Relaxed structures: MgZnO2

One point defect at a time was put into MgZnO2: O vacancy (next to 3 Mg and 1 Zn); Zn vacancy; Mg-on-Zn antisite. The perfect cell has 28 atoms. Its lattice was held, and the atoms relaxed.

MgZnO2 (R3m), relaxed in PBEsol+D3(BJ) (SIESTA):
{"group": "R3m", "cell": {"a": 3.23, "c": 15.609}, "sites": [["Mg", "3a", 0, 0, 0.0016], ["O", "3a", 0, 0, 0.374], ["O", "3a", 0, 0, 0.8748], ["Zn", "3a", 0, 0, 0.4996]]}

A neutral O vacancy (next to 3 Mg and 1 Zn) in MgZnO2 (R3m), 28-atom cell, relaxed in PBEsol+D3(BJ) (SIESTA):
{"group": "R3", "cell": {"a": 8.545, "c": 15.609}, "sites": [["Mg", "3a", 0, 0, 0.4262], ["Mg", "9b", 0.0483, 0.8114, 0.0908], ["Mg", "9b", 0.1451, 0.431, 0.4286], ["O", "3a", 0, 0, 0.5532], ["O", "9b", 0.0479, 0.8091, 0.7204], ["O", "9b", 0.0481, 0.8121, 0.2178], ["O", "9b", 0.1405, 0.4284, 0.0541], ["O", "9b", 0.1487, 0.4349, 0.5557], ["Zn", "3a", 0, 0, 0.948], ["Zn", "9b", 0.0478, 0.8083, 0.5942], ["Zn", "9b", 0.1414, 0.426, 0.9278]]}

A neutral Zn vacancy in MgZnO2 (R3m), 28-atom cell, spin-polarized, relaxed in r2SCAN (our DFT code):
{"group": "R3", "cell": {"a": 8.539, "c": 15.709}, "sites": [["Mg", "3a", 0, 0, 0.5723], ["Mg", "9b", 0.0458, 0.2375, 0.2406], ["Mg", "9b", 0.1411, 0.7156, 0.5734], ["O", "3a", 0, 0, 0.4453], ["O", "3a", 0, 0, 0.9286], ["O", "9b", 0.0471, 0.2359, 0.6131], ["O", "9b", 0.0531, 0.2661, 0.1175], ["O", "9b", 0.1401, 0.7126, 0.4461], ["O", "9b", 0.142, 0.7121, 0.9456], ["Zn", "9b", 0.047, 0.2373, 0.7377], ["Zn", "9b", 0.1417, 0.7155, 0.0703]]}

A neutral Zn vacancy in MgZnO2 (R3m), 28-atom cell, spin-polarized, relaxed in PBEsol (our DFT code):
{"group": "R3", "cell": {"a": 8.551, "c": 15.694}, "sites": [["Mg", "3a", 0, 0, 0.5722], ["Mg", "9b", 0.0458, 0.2378, 0.2408], ["Mg", "9b", 0.1415, 0.7154, 0.5736], ["O", "3a", 0, 0, 0.4448], ["O", "3a", 0, 0, 0.9275], ["O", "9b", 0.0474, 0.2357, 0.6135], ["O", "9b", 0.0527, 0.2676, 0.1176], ["O", "9b", 0.1388, 0.7116, 0.4454], ["O", "9b", 0.142, 0.712, 0.9459], ["Zn", "9b", 0.046, 0.2371, 0.7378], ["Zn", "9b", 0.1428, 0.7168, 0.0704]]}

A neutral Zn vacancy in MgZnO2 (R3m), 28-atom cell, spin-polarized, relaxed in PBEsol+D3(BJ) (SIESTA):
{"group": "R3", "cell": {"a": 8.545, "c": 15.609}, "sites": [["Mg", "3a", 0, 0, 0.4279], ["Mg", "9b", 0.0492, 0.8087, 0.0916], ["Mg", "9b", 0.1422, 0.4305, 0.4269], ["O", "3a", 0, 0, 0.0668], ["O", "3a", 0, 0, 0.5557], ["O", "9b", 0.0447, 0.8082, 0.7208], ["O", "9b", 0.0466, 0.8081, 0.2205], ["O", "9b", 0.1261, 0.4082, 0.5519], ["O", "9b", 0.1435, 0.4313, 0.0538], ["Zn", "9b", 0.0489, 0.8082, 0.5959], ["Zn", "9b", 0.1427, 0.4288, 0.9287]]}

A neutral Mg-on-Zn antisite in MgZnO2 (R3m), 28-atom cell, relaxed in r2SCAN (our DFT code):
{"group": "R3", "cell": {"a": 8.539, "c": 15.709}, "sites": [["Mg", "3a", 0, 0, 0.0707], ["Mg", "3a", 0, 0, 0.573], ["Mg", "9b", 0.0481, 0.2391, 0.2395], ["Mg", "9b", 0.143, 0.7138, 0.572], ["O", "3a", 0, 0, 0.4473], ["O", "3a", 0, 0, 0.9459], ["O", "9b", 0.0472, 0.2364, 0.1139], ["O", "9b", 0.0486, 0.2385, 0.612], ["O", "9b", 0.1426, 0.7142, 0.4467], ["O", "9b", 0.1431, 0.7146, 0.9453], ["Zn", "9b", 0.0472, 0.2386, 0.7375], ["Zn", "9b", 0.1438, 0.7154, 0.0708]]}

A neutral Mg-on-Zn antisite in MgZnO2 (R3m), 28-atom cell, relaxed in PBEsol (our DFT code):
{"group": "R3", "cell": {"a": 8.551, "c": 15.694}, "sites": [["Mg", "3a", 0, 0, 0.0707], ["Mg", "3a", 0, 0, 0.5732], ["Mg", "9b", 0.0482, 0.2394, 0.2399], ["Mg", "9b", 0.1429, 0.7137, 0.572], ["O", "3a", 0, 0, 0.447], ["O", "3a", 0, 0, 0.9457], ["O", "9b", 0.0473, 0.2371, 0.1138], ["O", "9b", 0.0489, 0.2386, 0.6122], ["O", "9b", 0.1424, 0.7142, 0.4462], ["O", "9b", 0.1431, 0.7147, 0.9454], ["Zn", "9b", 0.0472, 0.2386, 0.7375], ["Zn", "9b", 0.1439, 0.7155, 0.0708]]}

A neutral Mg-on-Zn antisite in MgZnO2 (R3m), 28-atom cell, relaxed in PBEsol+D3(BJ) (SIESTA):
{"group": "R3", "cell": {"a": 8.545, "c": 15.609}, "sites": [["Mg", "3a", 0, 0, 0.4267], ["Mg", "3a", 0, 0, 0.929], ["Mg", "9b", 0.0468, 0.8093, 0.0948], ["Mg", "9b", 0.1419, 0.4271, 0.4263], ["O", "3a", 0, 0, 0.0547], ["O", "3a", 0, 0, 0.5536], ["O", "9b", 0.0476, 0.8092, 0.2212], ["O", "9b", 0.0479, 0.8098, 0.7212], ["O", "9b", 0.1431, 0.429, 0.553], ["O", "9b", 0.1438, 0.428, 0.0545], ["Zn", "9b", 0.0487, 0.8105, 0.5955], ["Zn", "9b", 0.1422, 0.4281, 0.9288]]}
